Relaxed structures: La2CuSi

One point defect at a time was put into La2CuSi: Si vacancy; Si interstitial; O interstitial. The perfect cell has 32 atoms. Its lattice was held, and the atoms relaxed.

La2CuSi (R3m), relaxed in PBEsol:
{"group": "R3m", "cell": {"a": 4.191, "c": 17.431}, "sites": [["Cu", "3a", 0, 0, 0.58], ["La", "3a", 0, 0, 0.0167], ["La", "3a", 0, 0, 0.7989], ["Si", "3a", 0, 0, 0.2374]]}

A neutral Si vacancy in La2CuSi (R3m), 32-atom cell, relaxed in r2SCAN:
{"group": "R3m", "cell": {"a": 8.425, "c": 37.104}, "sites": [["Cu", "3a", 0, 0, 0.2959], ["Cu", "3a", 0, 0, 0.784], ["Cu", "9b", 0.0008, 0.5004, 0.2932], ["Cu", "9b", 0.1781, 0.3562, 0.1203], ["La", "3a", 0, 0, 0.0081], ["La", "3a", 0, 0, 0.3957], ["La", "3a", 0, 0, 0.5068], ["La", "3a", 0, 0, 0.9048], ["La", "9b", 0.0066, 0.5033, 0.9044], ["La", "9b", 0.1693, 0.3386, 0.3427], ["La", "9b", 0.1742, 0.3484, 0.8324], ["La", "9b", 0.1793, 0.3586, 0.7366], ["Si", "3a", 0, 0, 0.6199], ["Si", "9b", 0.1667, 0.3334, 0.4476], ["Si", "9b", 0.1674, 0.3348, 0.9555]]}

A neutral Si vacancy in La2CuSi (R3m), 32-atom cell, relaxed in PBEsol:
{"group": "R3m", "cell": {"a": 8.382, "c": 34.861}, "sites": [["Cu", "3a", 0, 0, 0.2915], ["Cu", "3a", 0, 0, 0.7883], ["Cu", "9b", 0.1669, 0.3339, 0.6226], ["Cu", "9b", 0.1756, 0.3511, 0.1238], ["La", "3a", 0, 0, 0.008], ["La", "3a", 0, 0, 0.3974], ["La", "3a", 0, 0, 0.5105], ["La", "3a", 0, 0, 0.8983], ["La", "9b", 0.0023, 0.5012, 0.9], ["La", "9b", 0.1682, 0.3364, 0.3424], ["La", "9b", 0.1748, 0.3497, 0.837], ["La", "9b", 0.1803, 0.3606, 0.7375], ["Si", "3a", 0, 0, 0.6183], ["Si", "9b", 0.0003, 0.5002, 0.6193], ["Si", "9b", 0.1668, 0.3337, 0.451]]}

A neutral Si interstitial in La2CuSi (R3m), 32-atom cell, relaxed in r2SCAN:
{"group": "R3m", "cell": {"a": 8.425, "c": 37.104}, "sites": [["Cu", "3a", 0, 0, 0.2718], ["Cu", "3a", 0, 0, 0.7973], ["Cu", "9b", 0.0009, 0.5005, 0.7998], ["Cu", "9b", 0.1671, 0.3342, 0.614], ["La", "3a", 0, 0, 0.4106], ["La", "3a", 0, 0, 0.5125], ["La", "3a", 0, 0, 0.8953], ["La", "3a", 0, 0, 0.9996], ["La", "9b", 0.0034, 0.5017, 0.5128], ["La", "9b", 0.0329, 0.5165, 0.999], ["La", "9b", 0.1706, 0.3413, 0.7419], ["La", "9b", 0.1741, 0.3482, 0.2304], ["Si", "3a", 0, 0, 0.1289], ["Si", "3a", 0, 0, 0.6206], ["Si", "3a", 0, 0, 0.6952], ["Si", "9b", 0.0048, 0.5024, 0.6108], ["Si", "9b", 0.1669, 0.3338, 0.4593]]}

A neutral Si interstitial in La2CuSi (R3m), 32-atom cell, relaxed in PBEsol:
{"group": "R3m", "cell": {"a": 8.382, "c": 34.861}, "sites": [["Cu", "3a", 0, 0, 0.2923], ["Cu", "3a", 0, 0, 0.7729], ["Cu", "9b", 0.0004, 0.5002, 0.2963], ["Cu", "9b", 0.1671, 0.3342, 0.118], ["La", "3a", 0, 0, 0.0114], ["La", "3a", 0, 0, 0.396], ["La", "3a", 0, 0, 0.5046], ["La", "3a", 0, 0, 0.9063], ["La", "9b", 0.004, 0.502, 0.0127], ["La", "9b", 0.036, 0.518, 0.5032], ["La", "9b", 0.1737, 0.3474, 0.2382], ["La", "9b", 0.1741, 0.3481, 0.7304], ["Si", "3a", 0, 0, 0.1222], ["Si", "3a", 0, 0, 0.1967], ["Si", "3a", 0, 0, 0.6277], ["Si", "9b", 0.0041, 0.502, 0.1134], ["Si", "9b", 0.1671, 0.3342, 0.9564]]}

A neutral O interstitial in La2CuSi (R3m), 32-atom cell, relaxed in r2SCAN:
{"group": "R3m", "cell": {"a": 8.425, "c": 37.104}, "sites": [["Cu", "3a", 0, 0, 0.2864], ["Cu", "3a", 0, 0, 0.7998], ["Cu", "9b", 0.0014, 0.5007, 0.7963], ["Cu", "9b", 0.1675, 0.335, 0.6149], ["La", "3a", 0, 0, 0.0026], ["La", "3a", 0, 0, 0.4051], ["La", "3a", 0, 0, 0.5111], ["La", "3a", 0, 0, 0.8969], ["La", "9b", 0.0074, 0.5037, 0.897], ["La", "9b", 0.0225, 0.5112, 0.4069], ["La", "9b", 0.1685, 0.3371, 0.8441], ["La", "9b", 0.1788, 0.3576, 0.3343], ["O", "3a", 0, 0, 0.7053], ["Si", "3a", 0, 0, 0.1212], ["Si", "3a", 0, 0, 0.6091], ["Si", "9b", 0.0043, 0.5021, 0.1248], ["Si", "9b", 0.1673, 0.3346, 0.9478]]}

A neutral O interstitial in La2CuSi (R3m), 32-atom cell, relaxed in PBEsol:
{"group": "R3m", "cell": {"a": 8.382, "c": 34.861}, "sites": [["Cu", "3a", 0, 0, 0.2985], ["Cu", "3a", 0, 0, 0.7876], ["Cu", "9b", 0.0011, 0.5005, 0.2942], ["Cu", "9b", 0.1675, 0.3351, 0.1165], ["La", "3a", 0, 0, 0.0121], ["La", "3a", 0, 0, 0.3964], ["La", "3a", 0, 0, 0.5059], ["La", "3a", 0, 0, 0.9017], ["La", "9b", 0.0075, 0.5038, 0.3963], ["La", "9b", 0.0193, 0.5096, 0.9047], ["La", "9b", 0.1681, 0.3361, 0.3449], ["La", "9b", 0.1765, 0.3529, 0.8364], ["O", "3a", 0, 0, 0.2057], ["Si", "3a", 0, 0, 0.1098], ["Si", "3a", 0, 0, 0.62], ["Si", "9b", 0.0054, 0.5027, 0.6235], ["Si", "9b", 0.1669, 0.3339, 0.4495]]}
